Magnetic moments of GdCu4Ga8 (Fmmm)

The starting structure is that of NdCu4Al8 (C2/m), with Nd replaced by Gd, and Al replaced by Ga.

Method
VASP relaxed the atoms and the lattice in PBE+U, with PBE PAW potentials (Cu, Ga_d, Gd), a 520 eV cutoff, Gaussian smearing of 0.1 eV, U = 6 eV on Gd f and 5×5×2 k-points along the computed cell's own vectors. The spins are collinear and spin–orbit coupling is left out, so no moment has an orbital part. An atom's moment is the part within a sphere round it, so the atoms' moments needn't add up to the cell's. In a test, a search of spin orders like the one below ended with antiparallel spins for three in four known antiferromagnets, and with parallel ones for seven in eight ferromagnets.

Computing times, on virtual CPUs of a shared server
Method | k-points | Work | Runs | Total CPU time
PBE+U (VASP) | 5×5×2 | 1 cell of 26 atoms, relaxed | 9 | 32 h
A total includes any relaxation, mostly from another method's geometry, and further runs for band edges, spin states, other properties or references, whose cells and meshes can differ.

The relaxed crystal lies within 0.1 Å of the higher symmetry I4/mmm. In a test of crystals so near a higher symmetry, about one in twenty had stopped over 1 meV per atom short of its minimum. The PBE+U formation energy is against the pure elements, each relaxed by the same method, and has no fitted corrections. In a test on known compounds, such values lay typically 0.05 eV per atom from measured enthalpies, and over 0.18 in one case of ten. It doesn't show whether the crystal is stable against other compounds.

Structure
The crystal is orthorhombic (Fmmm). Its 26-atom cell in POSCAR format:
GdCu4Ga8
1.0
-2.6518 0 4.5538
2.5298 -4.4618 4.5222
7.6728 8.8789 4.468
Cu Ga Gd
8 16 2
Direct
0.25 0 0.25
0.75 0 0.25
0 0.5 0
0.5 0.5 0
0.75 0 0.75
0.25 0 0.75
0.5 0.5 0.5
0 0.5 0.5
0.892 0.216 0.3918
0.392 0.216 0.1082
0.3264 0.3471 0.3264
0.8264 0.3471 0.1736
0.6736 0.6529 0.3264
0.1736 0.6529 0.1736
0.608 0.784 0.1082
0.108 0.784 0.3918
0.392 0.216 0.8918
0.892 0.216 0.6082
0.8264 0.3471 0.8264
0.3264 0.3471 0.6736
0.1736 0.6529 0.8264
0.6736 0.6529 0.6736
0.108 0.784 0.6082
0.608 0.784 0.8918
0 0 0
0.5 0 0.5

Spin moments in μB, in the same order of atoms:
PBE+U: 0.00 0.00 0.00 0.00 0.00 0.00 0.00 0.00 0.00 0.00 0.00 0.00 0.00 0.00 0.00 0.00 0.00 0.00 0.00 0.00 0.00 0.00 0.00 0.00 6.93 −6.93

Results
Net spin moment of the 26-atom cell: PBE+U gives 0.00 μB
Formation energy: PBE+U gives −0.211 eV/atom
Volume: PBE+U gives 16.06 Å³ per atom

In PBE+U the state given has antiparallel spins that cancel, and no gap or one of under 0.1 eV. Its spins started with sizes of 7 μB on Gd. The cell was doubled to hold this order. The crystal was first relaxed from a start with parallel spins, and two other patterns of signs were then tried at that geometry. The lower lay 3 meV per atom of Gd below the first state, so it was relaxed in its turn and is the one given. The first had parallel spins, with a net moment of 14.33 μB for this cell. So small a difference leaves the true order open. The relaxation kept the symmetry of the atoms and their starting spins. Any distortions of under 0.02 Å were then averaged out. The crystal started in the space group C2/m and ended in Fmmm. That change may belong to this one state at 0 K, and need not be seen in a sample.